Crystal record: Mg6Sb2N (Fm-3m)

This crystal was modelled from Mg6Bi2N (Fm-3m) by replacing Bi by Sb.

We optimised the atoms and lattice with plane-wave r2SCAN in VASP, keeping the symmetry. For comparison we relaxed it with the hybrid HSE06 (VASP), the machine-learned potential PET-MAD-S 1.6 and LAK (VASP).

Computing times, on virtual CPUs of a shared Intel Xeon server
Method | k-points | One run
r2SCAN (VASP) | 6×6×6 | not given
r2SCAN (GPAW) | 6×6×6 | 3.5 min on 8 CPUs
LAK (VASP) | 6×6×6 | not given
r2SCAN-L (VASP) | 6×6×6 | not given
HSE06 (VASP) | 6×6×6 | not given
PET-MAD-S 1.6 | n/a | under 1 s on 1 CPU
One run is the wall time to compute the 9-atom cell from scratch, at fixed geometry with those k-points, plus any analysis of its bands, orbitals and charges, which differs between methods. HSE06 (VASP) takes its exact exchange from every second k-point along each axis.

HSE06 tends to make a metal's bands too wide and its moments too large, so a GGA is often nearer to measurement. The density of states is a broadened average over interpolated bands, and can be 20% or more from the value at the Fermi level itself.

The crystal is cubic (Fm-3m). Its primitive cell in extended XYZ format, in Å:
9
Lattice="0 4.4285 4.4285 4.4285 0 4.4285 4.4285 4.4285 0" pbc="T T T"
N 0 0 0
Mg 2.153 4.428 4.428
Mg 6.704 4.428 4.428
Mg 4.428 2.153 4.428
Mg 4.428 6.704 4.428
Mg 4.428 4.428 2.153
Mg 4.428 4.428 6.704
Sb 2.214 2.214 2.214
Sb 6.643 6.643 6.643

Property | r2SCAN | HSE06 | PET-MAD-S 1.6 | LAK
Formation energy (eV/atom) | −0.462 | −0.429 | −0.488 | −0.333
Volume per atom (Å³) | 19.30 | 19.35 | 19.38 | 19.43
Bulk modulus (GPa) | n/a | n/a | 56 | n/a
Density of states within 0.4 eV of E_F (states/eV per atom) | 0.42 | 0.37 | n/a | 0.42

It has no band gap in r2SCAN. It has none in HSE06 either.

At 0 K, PET-MAD-S 1.6 finds no imaginary vibration in a supercell of 72 atoms.